Relaxed structures: Zr4NiPt3Ge4

A uniaxial stress strained Zr4NiPt3Ge4 along [010]. Positive strain is tensile. Indices refer to the conventional cell of the ordered crystal (Pm). The atoms and the rest of the lattice relaxed, so that the only stress is the imposed one.

Zr4NiPt3Ge4 (Pm), -3% uniaxial strain along [010], relaxed in r2SCAN (VASP):
{"group": "Pm", "cell": {"a": 6.743, "b": 3.838, "c": 7.689, "beta": 90.27}, "sites": [["Ge", "1a", 0.2473, 0, 0.3773], ["Ge", "1a", 0.739, 0, 0.1071], ["Ge", "1b", 0.2604, 0.5, 0.8785], ["Ge", "1b", 0.7521, 0.5, 0.6363], ["Ni", "1b", 0.6376, 0.5, 0.9407], ["Pt", "1a", 0.3624, 0, 0.0643], ["Pt", "1a", 0.8524, 0, 0.4303], ["Pt", "1b", 0.1436, 0.5, 0.5634], ["Zr", "1a", 0.4727, 0, 0.6854], ["Zr", "1a", 0.9733, 0, 0.8158], ["Zr", "1b", 0.0247, 0.5, 0.18], ["Zr", "1b", 0.5346, 0.5, 0.321]]}

Zr4NiPt3Ge4 (Pm), -3% uniaxial strain along [010], relaxed in PBEsol (GPAW):
{"group": "Pm", "cell": {"a": 6.686, "b": 3.813, "c": 7.654, "beta": 90.27}, "sites": [["Ge", "1a", 0.2474, 0, 0.3763], ["Ge", "1a", 0.7398, 0, 0.1087], ["Ge", "1b", 0.2602, 0.5, 0.8774], ["Ge", "1b", 0.7515, 0.5, 0.6366], ["Ni", "1b", 0.6381, 0.5, 0.9409], ["Pt", "1a", 0.3627, 0, 0.0632], ["Pt", "1a", 0.853, 0, 0.4321], ["Pt", "1b", 0.1424, 0.5, 0.5628], ["Zr", "1a", 0.4715, 0, 0.6848], ["Zr", "1a", 0.9722, 0, 0.8166], ["Zr", "1b", 0.026, 0.5, 0.1795], ["Zr", "1b", 0.5349, 0.5, 0.3211]]}

Zr4NiPt3Ge4 (Pm), -1.5% uniaxial strain along [010], relaxed in r2SCAN (VASP):
{"group": "Pm", "cell": {"a": 6.703, "b": 3.897, "c": 7.654, "beta": 90.27}, "sites": [["Ge", "1a", 0.2468, 0, 0.378], ["Ge", "1a", 0.7389, 0, 0.1067], ["Ge", "1b", 0.2612, 0.5, 0.8791], ["Ge", "1b", 0.7523, 0.5, 0.636], ["Ni", "1b", 0.6382, 0.5, 0.9417], ["Pt", "1a", 0.361, 0, 0.0637], ["Pt", "1a", 0.8523, 0, 0.4308], ["Pt", "1b", 0.1439, 0.5, 0.5627], ["Zr", "1a", 0.474, 0, 0.6863], ["Zr", "1a", 0.9748, 0, 0.8145], ["Zr", "1b", 0.0233, 0.5, 0.1808], ["Zr", "1b", 0.5333, 0.5, 0.3198]]}

Zr4NiPt3Ge4 (Pm), -1.5% uniaxial strain along [010], relaxed in PBEsol (GPAW):
{"group": "Pm", "cell": {"a": 6.646, "b": 3.872, "c": 7.621, "beta": 90.28}, "sites": [["Ge", "1a", 0.247, 0, 0.3771], ["Ge", "1a", 0.7398, 0, 0.1083], ["Ge", "1b", 0.2609, 0.5, 0.878], ["Ge", "1b", 0.7517, 0.5, 0.6363], ["Ni", "1b", 0.6387, 0.5, 0.942], ["Pt", "1a", 0.3613, 0, 0.0625], ["Pt", "1a", 0.8528, 0, 0.4327], ["Pt", "1b", 0.1429, 0.5, 0.562], ["Zr", "1a", 0.4728, 0, 0.6857], ["Zr", "1a", 0.9738, 0, 0.8153], ["Zr", "1b", 0.0247, 0.5, 0.1803], ["Zr", "1b", 0.5337, 0.5, 0.3199]]}

Zr4NiPt3Ge4 (Pm), +1.5% uniaxial strain along [010], relaxed in r2SCAN (VASP):
{"group": "Pm", "cell": {"a": 6.632, "b": 4.016, "c": 7.591, "beta": 90.29}, "sites": [["Ge", "1a", 0.2459, 0, 0.3797], ["Ge", "1a", 0.7391, 0, 0.1058], ["Ge", "1b", 0.2624, 0.5, 0.8805], ["Ge", "1b", 0.7524, 0.5, 0.6352], ["Ni", "1b", 0.6396, 0.5, 0.9434], ["Pt", "1a", 0.3587, 0, 0.0627], ["Pt", "1a", 0.852, 0, 0.4314], ["Pt", "1b", 0.1444, 0.5, 0.5615], ["Zr", "1a", 0.4764, 0, 0.6881], ["Zr", "1a", 0.9776, 0, 0.8118], ["Zr", "1b", 0.0207, 0.5, 0.1823], ["Zr", "1b", 0.5307, 0.5, 0.3176]]}

Zr4NiPt3Ge4 (Pm), +1.5% uniaxial strain along [010], relaxed in PBEsol (GPAW):
{"group": "Pm", "cell": {"a": 6.571, "b": 3.99, "c": 7.558, "beta": 90.31}, "sites": [["Ge", "1a", 0.2464, 0, 0.3786], ["Ge", "1a", 0.74, 0, 0.1074], ["Ge", "1b", 0.2623, 0.5, 0.8793], ["Ge", "1b", 0.7517, 0.5, 0.6358], ["Ni", "1b", 0.6401, 0.5, 0.944], ["Pt", "1a", 0.3587, 0, 0.0614], ["Pt", "1a", 0.8523, 0, 0.4336], ["Pt", "1b", 0.1436, 0.5, 0.5605], ["Zr", "1a", 0.475, 0, 0.6876], ["Zr", "1a", 0.9766, 0, 0.8125], ["Zr", "1b", 0.0221, 0.5, 0.1818], ["Zr", "1b", 0.5313, 0.5, 0.3176]]}

Zr4NiPt3Ge4 (Pm), +3% uniaxial strain along [010], relaxed in r2SCAN (VASP):
{"group": "Pm", "cell": {"a": 6.6, "b": 4.076, "c": 7.561, "beta": 90.31}, "sites": [["Ge", "1a", 0.2456, 0, 0.3806], ["Ge", "1a", 0.7391, 0, 0.1051], ["Ge", "1b", 0.2631, 0.5, 0.8814], ["Ge", "1b", 0.7524, 0.5, 0.6349], ["Ni", "1b", 0.6404, 0.5, 0.9442], ["Pt", "1a", 0.3574, 0, 0.0624], ["Pt", "1a", 0.8518, 0, 0.4315], ["Pt", "1b", 0.1446, 0.5, 0.561], ["Zr", "1a", 0.4776, 0, 0.6892], ["Zr", "1a", 0.9791, 0, 0.8104], ["Zr", "1b", 0.0194, 0.5, 0.1831], ["Zr", "1b", 0.5294, 0.5, 0.3164]]}

Zr4NiPt3Ge4 (Pm), +3% uniaxial strain along [010], relaxed in PBEsol (GPAW):
{"group": "Pm", "cell": {"a": 6.538, "b": 4.049, "c": 7.53, "beta": 90.34}, "sites": [["Ge", "1a", 0.2461, 0, 0.3796], ["Ge", "1a", 0.74, 0, 0.1066], ["Ge", "1b", 0.263, 0.5, 0.8801], ["Ge", "1b", 0.7517, 0.5, 0.6354], ["Ni", "1b", 0.641, 0.5, 0.9447], ["Pt", "1a", 0.3572, 0, 0.0611], ["Pt", "1a", 0.852, 0, 0.4337], ["Pt", "1b", 0.1439, 0.5, 0.56], ["Zr", "1a", 0.4762, 0, 0.6887], ["Zr", "1a", 0.9781, 0, 0.8111], ["Zr", "1b", 0.0207, 0.5, 0.1826], ["Zr", "1b", 0.5301, 0.5, 0.3164]]}

Zr4NiPt3Ge4 (Pm), +3% uniaxial strain along [010], other dimensions held, relaxed in r2SCAN (VASP):
{"group": "Pm", "cell": {"a": 6.667, "b": 4.076, "c": 7.622, "beta": 90.28}, "sites": [["Ge", "1a", 0.2458, 0, 0.3804], ["Ge", "1a", 0.7391, 0, 0.1051], ["Ge", "1b", 0.2624, 0.5, 0.8815], ["Ge", "1b", 0.7524, 0.5, 0.6346], ["Ni", "1b", 0.6394, 0.5, 0.9438], ["Pt", "1a", 0.3586, 0, 0.0626], ["Pt", "1a", 0.8523, 0, 0.4311], ["Pt", "1b", 0.1444, 0.5, 0.5614], ["Zr", "1a", 0.4772, 0, 0.689], ["Zr", "1a", 0.9788, 0, 0.8103], ["Zr", "1b", 0.0197, 0.5, 0.1835], ["Zr", "1b", 0.5298, 0.5, 0.3166]]}

Zr4NiPt3Ge4 (Pm), +3% uniaxial strain along [010], other dimensions held, relaxed in PBEsol (GPAW):
{"group": "Pm", "cell": {"a": 6.607, "b": 4.049, "c": 7.589, "beta": 90.3}, "sites": [["Ge", "1a", 0.2461, 0, 0.3794], ["Ge", "1a", 0.7398, 0, 0.1068], ["Ge", "1b", 0.2625, 0.5, 0.8802], ["Ge", "1b", 0.7519, 0.5, 0.6351], ["Ni", "1b", 0.6401, 0.5, 0.9444], ["Pt", "1a", 0.3583, 0, 0.0613], ["Pt", "1a", 0.8525, 0, 0.4335], ["Pt", "1b", 0.1436, 0.5, 0.5603], ["Zr", "1a", 0.4759, 0, 0.6884], ["Zr", "1a", 0.9778, 0, 0.8112], ["Zr", "1b", 0.021, 0.5, 0.1829], ["Zr", "1b", 0.5304, 0.5, 0.3167]]}
